Relaxed structures: Hf3ZrO8

One point defect at a time was put into Hf3ZrO8: O vacancy (next to 1 Hf and 1 Zr); H interstitial. The perfect cell has 24 atoms. Its lattice was held, and the atoms relaxed.

A neutral O vacancy (next to 1 Hf and 1 Zr) in Hf3ZrO8 (I-42m), 24-atom cell, relaxed in r2SCAN:
23
Lattice="2.5335 2.5335 -5.2095 -2.5335 -2.5335 -5.2095 -5.067 5.067 0" pbc="T T T"
Zr -2.554 2.554 -10.366
O -1.267 1.267 -8.84
O -3.701 3.701 -8.753
Hf -2.554 0.038 -7.804
Hf -0.038 2.554 -7.804
O -1.203 -1.192 -6.793
O 1.192 1.203 -6.793
O -3.804 1.35 -6.796
O -1.35 3.804 -6.796
O -1.311 1.311 -6.213
Hf -2.637 2.637 -5.3
Zr -0.011 0.011 -5.225
O -3.71 1.248 -4.196
O -6.322 3.703 -4.194
O -1.248 3.71 -4.196
O -3.703 6.322 -4.194
O -3.79 3.79 -3.704
O -1.115 1.115 -3.521
Hf -5.085 2.58 -2.622
Hf -2.58 5.085 -2.622
O -1.288 1.288 -1.013
O -3.83 3.83 -1.044
Hf -0.032 0.032 -0.012

A neutral O vacancy (next to 1 Hf and 1 Zr) in Hf3ZrO8 (I-42m), 24-atom cell, relaxed in PBE:
23
Lattice="2.5517 2.5517 -5.2689 -2.5517 -2.5517 -5.2689 -5.1033 5.1033 0" pbc="T T T"
Zr -2.584 2.584 -10.478
O -1.259 1.259 -8.927
O -3.706 3.706 -8.83
Hf -2.585 0.055 -7.889
Hf -0.055 2.585 -7.889
O -1.217 -1.185 -6.883
O 1.185 1.217 -6.883
O -3.834 1.379 -6.886
O -1.379 3.834 -6.886
O -1.327 1.327 -6.265
Hf -2.668 2.668 -5.361
Zr -0.023 0.023 -5.279
O -3.716 1.235 -4.264
O -6.344 3.707 -4.267
O -1.235 3.716 -4.264
O -3.707 6.344 -4.267
O -3.799 3.799 -3.733
O -1.095 1.095 -3.535
Hf -5.138 2.61 -2.649
Hf -2.61 5.138 -2.649
O -1.314 1.314 -1.011
O -3.862 3.862 -1.04
Hf -0.045 0.045 -0.019

A neutral H interstitial in Hf3ZrO8 (I-42m), 24-atom cell, spin-polarized, relaxed in r2SCAN:
25
Lattice="2.5335 2.5335 -5.2095 -2.5335 -2.5335 -5.2095 -5.067 5.067 0" pbc="T T T"
O -1.165 1.462 -8.833
O -3.712 3.979 -8.775
Hf -4.996 2.712 -7.906
Hf -2.422 0.213 -7.821
O -1.469 -1.381 -6.879
O -4.058 1.125 -6.918
O 1.007 1.081 -6.898
O -1.536 3.681 -6.848
O -1.525 1.154 -6.162
O -4.123 3.528 -6.044
H -4.711 2.966 -5.493
Hf -2.423 -2.304 -5.172
Zr -4.953 0.22 -5.189
Zr 0.073 0.307 -5.148
Hf -2.321 2.71 -5.117
O -1.14 -1.095 -4.182
O -3.707 1.49 -4.166
O -1.143 3.99 -4.151
O 1.368 1.49 -4.148
O -3.703 3.99 -3.666
O -1.192 1.449 -3.64
Hf -2.455 0.199 -2.588
Hf -4.947 2.764 -2.626
O -1.479 1.121 -0.941
O -4.07 3.683 -0.922

A neutral H interstitial in Hf3ZrO8 (I-42m), 24-atom cell, spin-polarized, relaxed in PBE:
25
Lattice="2.5517 2.5517 -5.2689 -2.5517 -2.5517 -5.2689 -5.1033 5.1033 0" pbc="T T T"
O -1.166 1.474 -8.923
O -3.74 4.009 -8.869
Hf -5.03 2.731 -7.993
Hf -2.436 0.217 -7.911
O -1.49 -1.403 -6.975
O -4.089 1.132 -7.005
O 1.011 1.091 -6.982
O -1.553 3.698 -6.939
O -1.54 1.15 -6.221
O -4.155 3.559 -6.104
H -4.75 2.996 -5.542
Hf -2.436 -2.32 -5.236
Zr -4.986 0.228 -5.249
Zr 0.075 0.317 -5.206
Hf -2.333 2.73 -5.178
O -1.139 -1.104 -4.246
O -3.737 1.503 -4.225
O 1.376 1.503 -4.206
O -1.143 4.019 -4.209
O -1.201 1.459 -3.677
O -3.726 4.019 -3.699
Hf -4.983 2.785 -2.655
Hf -2.47 0.205 -2.611
O -1.494 1.133 -0.94
O -4.103 3.696 -0.922
